Relaxed structures: Bi4Se3

A uniaxial stress strained Bi4Se3 along [0001]. Positive strain is tensile. The atoms and the rest of the lattice relaxed, so that the only stress is the imposed one.

Bi4Se3 (R-3m), relaxed in r2SCAN+D3(BJ) (our DFT code):
{"group": "R-3m", "cell": {"a": 4.268, "c": 40.785}, "sites": [["Bi", "6c", 0, 0, 0.1457], ["Bi", "6c", 0, 0, 0.2879], ["Se", "3a", 0, 0, 0], ["Se", "6c", 0, 0, 0.4155]]}

Bi4Se3 (R-3m), relaxed in rVV10 (our DFT code):
{"group": "R-3m", "cell": {"a": 4.364, "c": 40.587}, "sites": [["Bi", "6c", 0, 0, 0.1451], ["Bi", "6c", 0, 0, 0.2871], ["Se", "3a", 0, 0, 0], ["Se", "6c", 0, 0, 0.4173]]}

Bi4Se3 (R-3m), relaxed in vdW-DF3-opt2 (Quantum ESPRESSO):
{"group": "R-3m", "cell": {"a": 4.297, "c": 40.003}, "sites": [["Bi", "6c", 0, 0, 0.1449], ["Bi", "6c", 0, 0, 0.2872], ["Se", "3a", 0, 0, 0], ["Se", "6c", 0, 0, 0.4175]]}

Bi4Se3 (R-3m), relaxed in r2SCAN+D4+SOC (our DFT code):
{"group": "R-3m", "cell": {"a": 4.289, "c": 40.701}, "sites": [["Bi", "6c", 0, 0, 0.145], ["Bi", "6c", 0, 0, 0.2879], ["Se", "3a", 0, 0, 0], ["Se", "6c", 0, 0, 0.416]]}

Bi4Se3 (R-3m), relaxed in HSE06+D3(BJ) (our DFT code):
{"group": "R-3m", "cell": {"a": 4.215, "c": 39.203}, "sites": [["Bi", "6c", 0, 0, 0.1449], ["Bi", "6c", 0, 0, 0.2869], ["Se", "3a", 0, 0, 0], ["Se", "6c", 0, 0, 0.4179]]}

Bi4Se3 (R-3m), -2.4% uniaxial strain along [0001], relaxed in r2SCAN+D3(BJ) (our DFT code):
{"group": "R-3m", "cell": {"a": 4.294, "c": 39.808}, "sites": [["Bi", "6c", 0, 0, 0.1454], ["Bi", "6c", 0, 0, 0.2875], ["Se", "3a", 0, 0, 0], ["Se", "6c", 0, 0, 0.4163]]}

Bi4Se3 (R-3m), -2.4% uniaxial strain along [0001], relaxed in rVV10 (our DFT code):
{"group": "R-3m", "cell": {"a": 4.396, "c": 39.613}, "sites": [["Bi", "6c", 0, 0, 0.1449], ["Bi", "6c", 0, 0, 0.2868], ["Se", "3a", 0, 0, 0], ["Se", "6c", 0, 0, 0.4179]]}

Bi4Se3 (R-3m), -2.4% uniaxial strain along [0001], relaxed in HSE06+D3(BJ) (our DFT code):
{"group": "R-3m", "cell": {"a": 4.244, "c": 38.273}, "sites": [["Bi", "6c", 0, 0, 0.1447], ["Bi", "6c", 0, 0, 0.2867], ["Se", "3a", 0, 0, 0], ["Se", "6c", 0, 0, 0.4183]]}

Bi4Se3 (R-3m), -1.2% uniaxial strain along [0001], relaxed in r2SCAN+D3(BJ) (our DFT code):
{"group": "R-3m", "cell": {"a": 4.281, "c": 40.297}, "sites": [["Bi", "6c", 0, 0, 0.1455], ["Bi", "6c", 0, 0, 0.2876], ["Se", "3a", 0, 0, 0], ["Se", "6c", 0, 0, 0.416]]}

Bi4Se3 (R-3m), -1.2% uniaxial strain along [0001], relaxed in rVV10 (our DFT code):
{"group": "R-3m", "cell": {"a": 4.38, "c": 40.1}, "sites": [["Bi", "6c", 0, 0, 0.145], ["Bi", "6c", 0, 0, 0.2869], ["Se", "3a", 0, 0, 0], ["Se", "6c", 0, 0, 0.4176]]}

Bi4Se3 (R-3m), -1.2% uniaxial strain along [0001], relaxed in HSE06+D3(BJ) (our DFT code):
{"group": "R-3m", "cell": {"a": 4.229, "c": 38.744}, "sites": [["Bi", "6c", 0, 0, 0.1448], ["Bi", "6c", 0, 0, 0.2868], ["Se", "3a", 0, 0, 0], ["Se", "6c", 0, 0, 0.4181]]}

Bi4Se3 (R-3m), +1.2% uniaxial strain along [0001], relaxed in r2SCAN+D3(BJ) (our DFT code):
{"group": "R-3m", "cell": {"a": 4.256, "c": 41.276}, "sites": [["Bi", "6c", 0, 0, 0.1459], ["Bi", "6c", 0, 0, 0.2881], ["Se", "3a", 0, 0, 0], ["Se", "6c", 0, 0, 0.4151]]}

Bi4Se3 (R-3m), +1.2% uniaxial strain along [0001], relaxed in rVV10 (our DFT code):
{"group": "R-3m", "cell": {"a": 4.35, "c": 41.074}, "sites": [["Bi", "6c", 0, 0, 0.1452], ["Bi", "6c", 0, 0, 0.2873], ["Se", "3a", 0, 0, 0], ["Se", "6c", 0, 0, 0.4169]]}

Bi4Se3 (R-3m), +1.2% uniaxial strain along [0001], relaxed in HSE06+D3(BJ) (our DFT code):
{"group": "R-3m", "cell": {"a": 4.2, "c": 39.685}, "sites": [["Bi", "6c", 0, 0, 0.145], ["Bi", "6c", 0, 0, 0.2871], ["Se", "3a", 0, 0, 0], ["Se", "6c", 0, 0, 0.4176]]}

Bi4Se3 (R-3m), +2.4% uniaxial strain along [0001], relaxed in r2SCAN+D3(BJ) (our DFT code):
{"group": "R-3m", "cell": {"a": 4.246, "c": 41.765}, "sites": [["Bi", "6c", 0, 0, 0.146], ["Bi", "6c", 0, 0, 0.2884], ["Se", "3a", 0, 0, 0], ["Se", "6c", 0, 0, 0.4146]]}

Bi4Se3 (R-3m), +2.4% uniaxial strain along [0001], relaxed in rVV10 (our DFT code):
{"group": "R-3m", "cell": {"a": 4.336, "c": 41.561}, "sites": [["Bi", "6c", 0, 0, 0.1453], ["Bi", "6c", 0, 0, 0.2875], ["Se", "3a", 0, 0, 0], ["Se", "6c", 0, 0, 0.4165]]}

Bi4Se3 (R-3m), +2.4% uniaxial strain along [0001], relaxed in vdW-DF3-opt2 (Quantum ESPRESSO):
{"group": "R-3m", "cell": {"a": 4.27, "c": 40.963}, "sites": [["Bi", "6c", 0, 0, 0.1452], ["Bi", "6c", 0, 0, 0.2876], ["Se", "3a", 0, 0, 0], ["Se", "6c", 0, 0, 0.4167]]}

Bi4Se3 (R-3m), +2.4% uniaxial strain along [0001], relaxed in r2SCAN+D4+SOC (our DFT code):
{"group": "R-3m", "cell": {"a": 4.265, "c": 41.673}, "sites": [["Bi", "6c", 0, 0, 0.1453], ["Bi", "6c", 0, 0, 0.2884], ["Se", "3a", 0, 0, 0], ["Se", "6c", 0, 0, 0.4151]]}

Bi4Se3 (R-3m), +2.4% uniaxial strain along [0001], relaxed in HSE06+D3(BJ) (our DFT code):
{"group": "R-3m", "cell": {"a": 4.188, "c": 40.156}, "sites": [["Bi", "6c", 0, 0, 0.1452], ["Bi", "6c", 0, 0, 0.2873], ["Se", "3a", 0, 0, 0], ["Se", "6c", 0, 0, 0.4172]]}

Bi4Se3 (R-3m), +2.4% uniaxial strain along [0001], other dimensions held, relaxed in r2SCAN+D3(BJ) (our DFT code):
{"group": "R-3m", "cell": {"a": 4.268, "c": 41.765}, "sites": [["Bi", "6c", 0, 0, 0.1461], ["Bi", "6c", 0, 0, 0.2885], ["Se", "3a", 0, 0, 0], ["Se", "6c", 0, 0, 0.4142]]}

Bi4Se3 (R-3m), +2.4% uniaxial strain along [0001], other dimensions held, relaxed in rVV10 (our DFT code):
{"group": "R-3m", "cell": {"a": 4.364, "c": 41.561}, "sites": [["Bi", "6c", 0, 0, 0.1455], ["Bi", "6c", 0, 0, 0.2876], ["Se", "3a", 0, 0, 0], ["Se", "6c", 0, 0, 0.4162]]}

Bi4Se3 (R-3m), +2.4% uniaxial strain along [0001], other dimensions held, relaxed in HSE06+D3(BJ) (our DFT code):
{"group": "R-3m", "cell": {"a": 4.215, "c": 40.156}, "sites": [["Bi", "6c", 0, 0, 0.1453], ["Bi", "6c", 0, 0, 0.2874], ["Se", "3a", 0, 0, 0], ["Se", "6c", 0, 0, 0.4168]]}
